Relaxed structures: In6Al2As7Sb

The amount of Ge in In6Al2As7Sb was varied, by putting it in place of one As atom (site 4 of 7) in cells of 64 and 16 atoms. In each cell the atoms and the lattice relaxed.

In6Al2As7Sb (P3m1), relaxed in PBEsol (VASP):
{"group": "P3m1", "cell": {"a": 4.258, "c": 28.114}, "sites": [["Al", "1a", 0, 0, 0.1251], ["Al", "1a", 0, 0, 0.3642], ["As", "1a", 0, 0, 0.2129], ["As", "1a", 0, 0, 0.7209], ["As", "1a", 0, 0, 0.9734], ["As", "1c", "2/3", "1/3", 0.1002], ["As", "1c", "2/3", "1/3", 0.3399], ["As", "1c", "2/3", "1/3", 0.5948], ["As", "1c", "2/3", "1/3", 0.8472], ["In", "1a", 0, 0, 0.6272], ["In", "1a", 0, 0, 0.8795], ["In", "1c", "2/3", "1/3", 0.0058], ["In", "1c", "2/3", "1/3", 0.2454], ["In", "1c", "2/3", "1/3", 0.5018], ["In", "1c", "2/3", "1/3", 0.7534], ["Sb", "1a", 0, 0, 0.4592]]}

In6Al2As7Sb (P3m1), relaxed in OFR2 (VASP):
{"group": "P3m1", "cell": {"a": 4.246, "c": 28.081}, "sites": [["Al", "1a", 0, 0, 0.1251], ["Al", "1a", 0, 0, 0.3649], ["As", "1a", 0, 0, 0.2128], ["As", "1a", 0, 0, 0.7208], ["As", "1a", 0, 0, 0.9731], ["As", "1c", "2/3", "1/3", 0.1], ["As", "1c", "2/3", "1/3", 0.34], ["As", "1c", "2/3", "1/3", 0.5948], ["As", "1c", "2/3", "1/3", 0.847], ["In", "1a", 0, 0, 0.6272], ["In", "1a", 0, 0, 0.8794], ["In", "1c", "2/3", "1/3", 0.0057], ["In", "1c", "2/3", "1/3", 0.2456], ["In", "1c", "2/3", "1/3", 0.5018], ["In", "1c", "2/3", "1/3", 0.7533], ["Sb", "1a", 0, 0, 0.4595]]}

Ge substituting for As (site 4 of 7) in In6Al2As7Sb (P3m1), 3.57% Ge, spin-polarized, relaxed in r2SCAN (VASP):
{"group": "P3m1", "cell": {"a": 8.518, "c": 28.271}, "sites": [["Al", "1a", 0, 0, 0.1251], ["Al", "1a", 0, 0, 0.3645], ["Al", "3d", 0.0004, 0.5002, 0.3641], ["Al", "3d", 0.5001, 0.0002, 0.1251], ["As", "1a", 0, 0, 0.2124], ["As", "1a", 0, 0, 0.973], ["As", "1b", "1/3", "2/3", 0.1004], ["As", "1b", "1/3", "2/3", 0.3392], ["As", "1b", "1/3", "2/3", 0.5958], ["As", "1b", "1/3", "2/3", 0.8463], ["As", "3d", 0.0006, 0.5003, 0.9735], ["As", "3d", 0.3322, 0.1661, 0.5943], ["As", "3d", 0.3332, 0.1666, 0.3396], ["As", "3d", 0.3333, 0.1666, 0.1001], ["As", "3d", 0.3351, 0.1675, 0.8474], ["As", "3d", 0.5002, 0.0003, 0.2124], ["As", "3d", 0.5017, 0.0034, 0.7214], ["Ge", "1a", 0, 0, 0.7207], ["In", "1a", 0, 0, 0.6292], ["In", "1a", 0, 0, 0.879], ["In", "1b", "1/3", "2/3", 0.0062], ["In", "1b", "1/3", "2/3", 0.2448], ["In", "1b", "1/3", "2/3", 0.5034], ["In", "1b", "1/3", "2/3", 0.7521], ["In", "3d", 0.0009, 0.5004, 0.8798], ["In", "3d", 0.3263, 0.1632, 0.7536], ["In", "3d", 0.3329, 0.1665, 0.0057], ["In", "3d", 0.3332, 0.1666, 0.2452], ["In", "3d", 0.335, 0.1675, 0.5022], ["In", "3d", 0.5012, 0.0024, 0.628], ["Sb", "1a", 0, 0, 0.4591], ["Sb", "3d", 0.0015, 0.5007, 0.4586]]}

Ge substituting for As (site 4 of 7) in In6Al2As7Sb (P3m1), 3.57% Ge, spin-polarized, relaxed in PBEsol (VASP):
{"group": "P3m1", "cell": {"a": 8.5, "c": 28.205}, "sites": [["Al", "1a", 0, 0, 0.1249], ["Al", "1a", 0, 0, 0.3641], ["Al", "3d", 0.0004, 0.5002, 0.3635], ["Al", "3d", 0.5001, 0.0003, 0.1249], ["As", "1a", 0, 0, 0.2126], ["As", "1a", 0, 0, 0.973], ["As", "1b", "1/3", "2/3", 0.1004], ["As", "1b", "1/3", "2/3", 0.339], ["As", "1b", "1/3", "2/3", 0.596], ["As", "1b", "1/3", "2/3", 0.8463], ["As", "3d", 0.0006, 0.5003, 0.9735], ["As", "3d", 0.3322, 0.1661, 0.5944], ["As", "3d", 0.3332, 0.1666, 0.3395], ["As", "3d", 0.3332, 0.1666, 0.1], ["As", "3d", 0.3352, 0.1676, 0.8475], ["As", "3d", 0.5002, 0.0004, 0.2126], ["As", "3d", 0.5018, 0.0036, 0.7215], ["Ge", "1a", 0, 0, 0.7207], ["In", "1a", 0, 0, 0.6292], ["In", "1a", 0, 0, 0.8792], ["In", "1b", "1/3", "2/3", 0.0063], ["In", "1b", "1/3", "2/3", 0.2448], ["In", "1b", "1/3", "2/3", 0.5037], ["In", "1b", "1/3", "2/3", 0.7522], ["In", "3d", 0.0012, 0.5006, 0.88], ["In", "3d", 0.3267, 0.1633, 0.7539], ["In", "3d", 0.3329, 0.1664, 0.0057], ["In", "3d", 0.3332, 0.1666, 0.2452], ["In", "3d", 0.3353, 0.1676, 0.5023], ["In", "3d", 0.5012, 0.0025, 0.6281], ["Sb", "1a", 0, 0, 0.459], ["Sb", "3d", 0.002, 0.501, 0.4585]]}

Ge substituting for As (site 4 of 7) in In6Al2As7Sb (P3m1), 14.3% Ge, spin-polarized, relaxed in r2SCAN (VASP):
16
Lattice="4.2403 0 0 -2.1201 3.6722 0 0 0 28.5492" pbc="T T T"
In 2.12 1.224 0.203
As 2.12 1.224 2.871
Al 0 0 3.583
As 0 0 6.054
In 2.12 1.224 6.987
As 2.12 1.224 9.655
Al 0 0 10.36
Sb 0 0 13.037
In 2.12 1.224 14.328
As 2.12 1.224 16.915
In 0 0 17.921
Ge 0 0 20.548
In 2.12 1.224 21.591
As 2.12 1.224 24.234
In 0 0 25.172
As 0 0 27.824

Ge substituting for As (site 4 of 7) in In6Al2As7Sb (P3m1), 14.3% Ge, spin-polarized, relaxed in PBEsol (VASP):
16
Lattice="4.2267 0 0 -2.1133 3.6604 0 0 0 28.4819" pbc="T T T"
In 2.113 1.22 0.203
As 2.113 1.22 2.861
Al 0 0 3.567
As 0 0 6.041
In 2.113 1.22 6.969
As 2.113 1.22 9.629
Al 0 0 10.325
Sb 0 0 13.003
In 2.113 1.22 14.303
As 2.113 1.22 16.883
In 0 0 17.887
Ge 0 0 20.505
In 2.113 1.22 21.542
As 2.113 1.22 24.174
In 0 0 25.115
As 0 0 27.758
